Relaxed structures: Ba2LaTaO6

In Ba2LaTaO6, one Ta atom in 4 was replaced by Sn, Hf or W. All runs used one cell of 40 atoms, in which the atoms and the lattice relaxed.

Sn substituting for Ta in Ba2LaTaO6 (R-3), 1 in 4, spin-polarized, relaxed in PBEsol:
{"group": "R-3", "cell": {"a": 12.257, "c": 14.689}, "sites": [["Ba", "6c", 0, 0, 0.2526], ["Ba", "18f", 0.0015, 0.5013, 0.2533], ["La", "3a", 0, 0, 0], ["La", "9e", 0, 0.5, 0], ["O", "18f", 0.0162, 0.7903, 0.7564], ["O", "18f", 0.0194, 0.2921, 0.7532], ["O", "18f", 0.0498, 0.8933, 0.4197], ["O", "18f", 0.0574, 0.1831, 0.9112], ["Sn", "3b", 0, 0, 0.5], ["Ta", "9d", 0, 0.5, 0.5]]}

Hf substituting for Ta in Ba2LaTaO6 (R-3), 1 in 4, spin-polarized, relaxed in PBEsol:
{"group": "R-3", "cell": {"a": 12.267, "c": 14.692}, "sites": [["Ba", "6c", 0, 0, 0.2525], ["Ba", "18f", 0.0014, 0.5007, 0.7465], ["Hf", "3b", 0, 0, 0.5], ["La", "3a", 0, 0, 0], ["La", "9e", 0, 0.5, 0], ["O", "18f", 0.0167, 0.2912, 0.7559], ["O", "18f", 0.0181, 0.7918, 0.7544], ["O", "18f", 0.0433, 0.8885, 0.419], ["O", "18f", 0.0603, 0.1836, 0.9119], ["Ta", "9d", 0, 0.5, 0.5]]}

W substituting for Ta in Ba2LaTaO6 (R-3), 1 in 4, spin-polarized, relaxed in PBEsol:
{"group": "R-3", "cell": {"a": 12.224, "c": 14.646}, "sites": [["Ba", "6c", 0, 0, 0.2515], ["Ba", "18f", 0.0029, 0.5027, 0.2535], ["La", "3a", 0, 0, 0], ["La", "9e", 0, 0.5, 0], ["O", "18f", 0.0129, 0.7877, 0.7588], ["O", "18f", 0.0217, 0.2916, 0.7497], ["O", "18f", 0.0512, 0.902, 0.4235], ["O", "18f", 0.0548, 0.1829, 0.9108], ["Ta", "9d", 0, 0.5, 0.5], ["W", "3b", 0, 0, 0.5]]}
